Relaxed structures: Mn2SnS6

Sheets with different numbers of layers were taken from layered Mn2SnS6, stacked as in the bulk. Each sheet stands free in vacuum, and its atoms and in-plane lattice relaxed.

A sheet of Mn2SnS6 (C2/m), 1 layer, spin-polarized, relaxed in r2SCAN+rVV10:
9
Lattice="9.1572 -0.0034 0 -0.6568 3.4088 0 0 0 15.8342" pbc="T T F"
S 2.121 0.409 6.542
S 7.699 1.483 6.491
S 4.588 2.652 6.652
Sn 0 0 7.917
Mn 5.837 1.125 7.941
Mn 2.664 2.281 7.893
S 3.912 0.754 9.182
S 0.801 1.922 9.344
S 6.379 2.997 9.292

A sheet of Mn2SnS6 (C2/m), 1 layer, spin-polarized, relaxed in rVV10:
9
Lattice="9.2797 0.0022 0 -0.6635 3.4435 0 0 0 15.8342" pbc="T T F"
S 2.171 0.418 6.524
S 7.769 1.497 6.477
S 4.657 2.683 6.645
Sn 0 0 7.917
Mn 2.714 2.309 7.879
Mn 5.902 1.137 7.955
S 3.959 0.763 9.19
S 6.446 3.028 9.31
S 0.848 1.949 9.358

A sheet of Mn2SnS6 (C2/m), 2 layers, spin-polarized, relaxed in r2SCAN+rVV10:
18
Lattice="9.1658 -0.0041 0 -0.6576 3.4134 0 0 0 21.4178" pbc="T T F"
S 7.719 1.487 6.41
S 2.136 0.412 6.451
S 4.612 2.659 6.568
Sn 0.017 0.003 7.827
Mn 2.682 2.287 7.8
Mn 5.855 1.128 7.864
S 3.924 0.756 9.091
S 6.404 3.004 9.21
S 0.821 1.928 9.252
S 7.846 1.512 12.208
S 4.264 2.592 12.166
S 1.818 0.35 12.327
Sn 5.726 1.103 13.59
Mn 2.403 2.233 13.617
Mn 8.396 3.388 13.554
S 0.473 1.861 14.849
S 3.606 0.695 14.967
S 6.532 3.028 15.008

A sheet of Mn2SnS6 (C2/m), 2 layers, spin-polarized, relaxed in rVV10:
18
Lattice="9.2968 0.0013 0 -0.665 3.4517 0 0 0 21.4178" pbc="T T F"
S 7.781 1.499 6.449
S 2.178 0.42 6.482
S 4.676 2.691 6.615
Mn 2.724 2.315 7.835
Sn 0.006 0.001 7.873
Mn 5.914 1.139 7.935
S 3.962 0.763 9.145
S 0.857 1.955 9.31
S 6.467 3.036 9.279
S 7.99 1.539 12.139
S 4.303 2.619 12.107
S 1.863 0.359 12.273
Sn 5.819 1.121 13.545
Mn 8.543 3.436 13.483
Mn 2.436 2.259 13.583
S 0.484 1.883 14.802
S 3.647 0.703 14.936
S 6.675 3.076 14.969
